Relaxed structures: MoSeTe

Biaxial strain was applied to MoSeTe in the (0001) plane. Positive strain is tensile. The atoms and the rest of the lattice relaxed, so that the only stress is the imposed one.

MoSeTe (P63mc), +0.5% biaxial strain in the (0001) plane, relaxed in rev-vdW-DF2 (Quantum ESPRESSO):
{"group": "P6_3mc", "cell": {"a": 3.442, "c": 13.505}, "sites": [["Mo", "2b", "1/3", "2/3", 0.7434], ["Se", "2b", "1/3", "2/3", 0.1243], ["Te", "2b", "1/3", "2/3", 0.3823]]}

MoSeTe (P63mc), +1% biaxial strain in the (0001) plane, relaxed in rev-vdW-DF2 (Quantum ESPRESSO):
{"group": "P6_3mc", "cell": {"a": 3.459, "c": 13.473}, "sites": [["Mo", "2b", "1/3", "2/3", 0.7434], ["Se", "2b", "1/3", "2/3", 0.1244], ["Te", "2b", "1/3", "2/3", 0.3822]]}

MoSeTe (P63mc), +1.5% biaxial strain in the (0001) plane, relaxed in rev-vdW-DF2 (Quantum ESPRESSO):
{"group": "P6_3mc", "cell": {"a": 3.476, "c": 13.441}, "sites": [["Mo", "2b", "1/3", "2/3", 0.7434], ["Se", "2b", "1/3", "2/3", 0.1246], ["Te", "2b", "1/3", "2/3", 0.382]]}

MoSeTe (P63mc), +1.5% biaxial strain in the (0001) plane, other dimensions held, relaxed in rev-vdW-DF2 (Quantum ESPRESSO):
{"group": "P6_3mc", "cell": {"a": 3.476, "c": 13.538}, "sites": [["Mo", "2b", "1/3", "2/3", 0.7435], ["Se", "2b", "1/3", "2/3", 0.1254], ["Te", "2b", "1/3", "2/3", 0.3812]]}
